Relaxed structures: WMo3O12

In a sheet of WMo3O12, every O atom was replaced by S or Se. Each began in the structure of WMo3O12, and the atoms and the in-plane lattice relaxed within its symmetry.

A sheet of WMo3O12, relaxed in PBEsol (VASP):
16
Lattice="7.4532 0 0 0 3.7532 0 0 0 19.3576" pbc="T T F"
O 0 0 6.507
O 3.727 0 6.511
W 0 0 8.208
Mo 3.727 0 8.178
O 0 1.877 8.501
O 3.727 1.877 8.464
O 1.872 0 8.709
O 5.581 0 8.709
O 0 0 10.644
O 3.727 0 10.687
O 1.862 1.877 10.903
O 5.591 1.877 10.903
Mo 1.864 0 11.183
Mo 5.589 0 11.183
O 1.842 0 12.852
O 5.611 0 12.852

A sheet of WMo3S12, relaxed in PBEsol (VASP):
16
Lattice="9.2243 0 0 0 4.4639 0 0 0 20.9123" pbc="T T F"
S 0 0 6.774
S 4.612 0 6.811
W 0 0 8.892
Mo 4.612 0 8.913
S 2.301 0 9.315
S 6.923 0 9.315
S 0 2.232 9.791
S 4.612 2.232 9.86
S 2.318 2.232 11.107
S 6.906 2.232 11.107
S 0 0 11.587
S 4.612 0 11.631
Mo 2.306 0 12.035
Mo 6.918 0 12.035
S 2.264 0 14.137
S 6.96 0 14.137

A sheet of WMo3Se12, relaxed in PBEsol (VASP):
16
Lattice="9.7286 0 0 0 4.7744 0 0 0 21.3947" pbc="T T F"
Se 0 0 6.815
Se 4.864 0 6.865
W 0 0 9.062
Mo 4.864 0 9.099
Se 2.424 0 9.543
Se 7.304 0 9.543
Se 0 2.387 9.985
Se 4.864 2.387 10.043
Se 2.437 2.387 11.402
Se 7.291 2.387 11.402
Se 0 0 11.823
Se 4.864 0 11.92
Mo 2.433 0 12.338
Mo 7.296 0 12.338
Se 2.307 0 14.569
Se 7.421 0 14.569
